W2PtNi (C2/m)

W2PtNi was built from Fe2PtNi (C2/m; itself made from NiCu by substitution) by replacing Fe by W.

VASP relaxed the cell in PBE, with PBE PAW potentials (Ni, W_sv, Pt), a 450 eV cutoff, Gaussian smearing of 0.1 eV. A copy was also relaxed with the machine-learned potential MACE-MPA-0.

Computing times, on virtual CPUs of a shared Intel Xeon (Granite Rapids) server
Method | k-points | One run
PBE (VASP) | 15×15×9 | not given
r2SCAN (our DFT code) | 15×15×9 | 1.9 min on 2 CPUs
MACE-MPA-0 | n/a | under 1 s on 1 CPU
One run is the wall time to compute the 4-atom cell from scratch, at fixed geometry with those k-points, plus any analysis of its bands, orbitals and charges, which differs between methods.

The density of states is a broadened average over interpolated bands, and can be 20% or more from the value at the Fermi level itself. The properties listed below are for a state with no moment on Ni. The Fermi velocity is from interpolated bands, which at times puts it 10 to 20% too low.

The crystal is monoclinic (C2/m). Its primitive cell in fractional coordinates:
a, b, c = 4.825, 4.825, 4.595 Å; α, β, γ = 100.54°, 100.54°, 34.32°
W 0.7511 0.7511 0.7547
W 0.2489 0.2489 0.2453
Ni 0.5 0.5 0
Pt 0 0 0.5

At 0 K, MACE-MPA-0 finds no imaginary vibration in a supercell of 32 atoms. In PBE it is unstable against its elements.

Formation energy (eV/atom): PBE gives 0.061, MACE-MPA-0 gives 0.044
Volume per atom (Å³): PBE gives 14.79, MACE-MPA-0 gives 14.67
Bulk modulus (GPa): MACE-MPA-0 gives 268
Density of states at E_F (states/eV per atom): PBE gives 0.88
Mean Fermi velocity (10⁵ m/s): PBE gives 4.4

It has no band gap in PBE, and the states at the Fermi level are mainly W d and Ni d. The force field EAM has no result, as it relaxes the crystal to another structure.